Relaxed structures: InTe

Hydrostatic pressure was applied to InTe. The atoms and the lattice relaxed at each pressure.

InTe (Fm-3m), at 1.5 GPa, relaxed in PBE (VASP):
{"group": "Fm-3m", "cell": {"a": 6.214}, "sites": [["In", "4a", 0, 0, 0], ["Te", "4b", 0, 0, 0.5]]}

InTe (Fm-3m), at 3 GPa, relaxed in PBE (VASP):
{"group": "Fm-3m", "cell": {"a": 6.154}, "sites": [["In", "4a", 0, 0, 0], ["Te", "4b", 0, 0, 0.5]]}

InTe (Fm-3m), at 4.5 GPa, relaxed in PBE (VASP):
{"group": "Fm-3m", "cell": {"a": 6.101}, "sites": [["In", "4a", 0, 0, 0], ["Te", "4b", 0, 0, 0.5]]}

InTe (Fm-3m), at 6 GPa, relaxed in PBE (VASP):
{"group": "Fm-3m", "cell": {"a": 6.055}, "sites": [["In", "4a", 0, 0, 0], ["Te", "4b", 0, 0, 0.5]]}
